Relaxed structures: In3P2As

In In3P2As, one P atom in 8 (site 3 of 3) was replaced by S, Se or Sn. All runs used one cell of 24 atoms, in which the atoms and the lattice relaxed.

In3P2As (Pmm2), relaxed in LDA (CP2K):
{"group": "Pmm2", "cell": {"a": 4.179, "b": 12.538, "c": 5.9}, "sites": [["As", "2g", 0, 0.169, 0.2498], ["In", "1a", 0, 0, 0.9946], ["In", "1d", 0.5, 0.5, 0.4951], ["In", "2g", 0, 0.3384, 0.9945], ["In", "2h", 0.5, 0.1678, 0.5105], ["P", "1b", 0, 0.5, 0.2505], ["P", "1c", 0.5, 0, 0.7511], ["P", "2h", 0.5, 0.3364, 0.7496]]}

S substituting for P (site 3 of 3) in In3P2As (Pmm2), 1 in 8, relaxed in r2SCAN (VASP):
{"group": "Amm2", "cell": {"a": 12.802, "b": 8.464, "c": 11.958}, "sites": [["As", "8f", 0.1692, 0.249, 0.626], ["In", "2b", 0.5, 0, 0.001], ["In", "2b", 0.5, 0, 0.5029], ["In", "4c", 0.1696, 0, 0.4942], ["In", "4c", 0.174, 0, 0.9964], ["In", "4d", 0, 0.2429, 0.25], ["In", "8f", 0.3397, 0.2493, 0.2522], ["P", "2a", 0, 0, 0.3778], ["P", "4c", 0.337, 0, 0.3754], ["P", "4c", 0.3378, 0, 0.8738], ["P", "4e", 0.5, 0.2489, 0.1245], ["S", "2a", 0, 0, 0.8767]]}

S substituting for P (site 3 of 3) in In3P2As (Pmm2), 1 in 8, relaxed in PBEsol (VASP):
{"group": "Amm2", "cell": {"a": 12.762, "b": 8.421, "c": 11.896}, "sites": [["As", "8f", 0.1695, 0.2488, 0.6261], ["In", "2b", 0.5, 0, 0.001], ["In", "2b", 0.5, 0, 0.503], ["In", "4c", 0.1697, 0, 0.4937], ["In", "4c", 0.1737, 0, 0.9962], ["In", "4d", 0, 0.243, 0.2499], ["In", "8f", 0.34, 0.2492, 0.2523], ["P", "2a", 0, 0, 0.3781], ["P", "4c", 0.3372, 0, 0.3755], ["P", "4c", 0.3377, 0, 0.8739], ["P", "4e", 0.5, 0.2489, 0.1245], ["S", "2a", 0, 0, 0.8766]]}

S substituting for P (site 3 of 3) in In3P2As (Pmm2), 1 in 8, relaxed in LDA (CP2K):
{"group": "Amm2", "cell": {"a": 12.668, "b": 8.364, "c": 11.82}, "sites": [["As", "8f", 0.1694, 0.2488, 0.6261], ["In", "2b", 0.5, 0, 0.0011], ["In", "2b", 0.5, 0, 0.503], ["In", "4c", 0.1697, 0, 0.4938], ["In", "4c", 0.1732, 0, 0.9963], ["In", "4d", 0, 0.2434, 0.2499], ["In", "8f", 0.3398, 0.2492, 0.2523], ["P", "2a", 0, 0, 0.378], ["P", "4c", 0.3372, 0, 0.3755], ["P", "4c", 0.3375, 0, 0.8741], ["P", "4e", 0.5, 0.249, 0.1245], ["S", "2a", 0, 0, 0.8765]]}

Se substituting for P (site 3 of 3) in In3P2As (Pmm2), 1 in 8, relaxed in r2SCAN (VASP):
{"group": "Amm2", "cell": {"a": 12.866, "b": 8.479, "c": 11.999}, "sites": [["As", "8f", 0.171, 0.2481, 0.626], ["In", "2b", 0.5, 0, 0.0023], ["In", "2b", 0.5, 0, 0.5032], ["In", "4c", 0.17, 0, 0.493], ["In", "4c", 0.1802, 0, 0.9993], ["In", "4d", 0, 0.2366, 0.2452], ["In", "8f", 0.3404, 0.2494, 0.2528], ["P", "2a", 0, 0, 0.3777], ["P", "4c", 0.3375, 0, 0.3756], ["P", "4c", 0.34, 0, 0.8739], ["P", "4e", 0.5, 0.2492, 0.125], ["Se", "2a", 0, 0, 0.8771]]}

Se substituting for P (site 3 of 3) in In3P2As (Pmm2), 1 in 8, relaxed in PBEsol (VASP):
{"group": "Amm2", "cell": {"a": 12.816, "b": 8.442, "c": 11.946}, "sites": [["As", "8f", 0.1712, 0.2474, 0.6261], ["In", "2b", 0.5, 0, 0.0024], ["In", "2b", 0.5, 0, 0.5032], ["In", "4c", 0.1701, 0, 0.4923], ["In", "4c", 0.18, 0, 0.9996], ["In", "4d", 0, 0.2362, 0.2453], ["In", "8f", 0.3407, 0.2491, 0.2529], ["P", "2a", 0, 0, 0.3781], ["P", "4c", 0.3378, 0, 0.3757], ["P", "4c", 0.3398, 0, 0.8739], ["P", "4e", 0.5, 0.2494, 0.1249], ["Se", "2a", 0, 0, 0.877]]}

Se substituting for P (site 3 of 3) in In3P2As (Pmm2), 1 in 8, relaxed in LDA (CP2K):
{"group": "Amm2", "cell": {"a": 12.725, "b": 8.384, "c": 11.861}, "sites": [["As", "8f", 0.1712, 0.2475, 0.6261], ["In", "2b", 0.5, 0, 0.0024], ["In", "2b", 0.5, 0, 0.5032], ["In", "4c", 0.1701, 0, 0.4924], ["In", "4c", 0.1796, 0, 0.9995], ["In", "4d", 0, 0.2367, 0.2454], ["In", "8f", 0.3405, 0.2492, 0.2528], ["P", "2a", 0, 0, 0.378], ["P", "4c", 0.3377, 0, 0.3756], ["P", "4c", 0.3398, 0, 0.8739], ["P", "4e", 0.5, 0.2494, 0.1249], ["Se", "2a", 0, 0, 0.877]]}

Sn substituting for P (site 3 of 3) in In3P2As (Pmm2), 1 in 8, spin-polarized, relaxed in r2SCAN (VASP):
{"group": "Amm2", "cell": {"a": 12.874, "b": 8.484, "c": 12.024}, "sites": [["As", "8f", 0.1734, 0.2484, 0.1255], ["In", "2b", 0.5, 0, 0.0054], ["In", "2b", 0.5, 0, 0.5035], ["In", "4c", 0.1692, 0, 0.4954], ["In", "4c", 0.1824, 0, 0.994], ["In", "4d", 0, 0.2338, 0.2417], ["In", "8f", 0.3401, 0.2497, 0.7542], ["P", "2a", 0, 0, 0.3771], ["P", "4c", 0.3371, 0, 0.3766], ["P", "4c", 0.3443, 0, 0.875], ["P", "4e", 0.5, 0.2499, 0.1263], ["Sn", "2a", 0, 0, 0.8768]]}

Sn substituting for P (site 3 of 3) in In3P2As (Pmm2), 1 in 8, spin-polarized, relaxed in PBEsol (VASP):
{"group": "Amm2", "cell": {"a": 12.797, "b": 8.447, "c": 11.989}, "sites": [["As", "8f", 0.1737, 0.2482, 0.1252], ["In", "2b", 0.5, 0, 0.0061], ["In", "2b", 0.5, 0, 0.5035], ["In", "4c", 0.169, 0, 0.4953], ["In", "4c", 0.1825, 0, 0.9943], ["In", "4d", 0, 0.2345, 0.242], ["In", "8f", 0.3402, 0.2497, 0.7545], ["P", "2a", 0, 0, 0.3768], ["P", "4c", 0.3371, 0, 0.3765], ["P", "4c", 0.3447, 0, 0.8747], ["P", "4e", 0.5, 0.2499, 0.6262], ["Sn", "2a", 0, 0, 0.8766]]}

Sn substituting for P (site 3 of 3) in In3P2As (Pmm2), 1 in 8, spin-polarized, relaxed in LDA (CP2K):
{"group": "Amm2", "cell": {"a": 12.702, "b": 8.39, "c": 11.896}, "sites": [["As", "8f", 0.1734, 0.2481, 0.1252], ["In", "2b", 0.5, 0, 0.0059], ["In", "2b", 0.5, 0, 0.5035], ["In", "4c", 0.1689, 0, 0.4955], ["In", "4c", 0.1813, 0, 0.994], ["In", "4d", 0, 0.2355, 0.2426], ["In", "8f", 0.3401, 0.2497, 0.7544], ["P", "2a", 0, 0, 0.3767], ["P", "4c", 0.337, 0, 0.3765], ["P", "4c", 0.3441, 0, 0.8748], ["P", "4e", 0.5, 0.2499, 0.6262], ["Sn", "2a", 0, 0, 0.876]]}
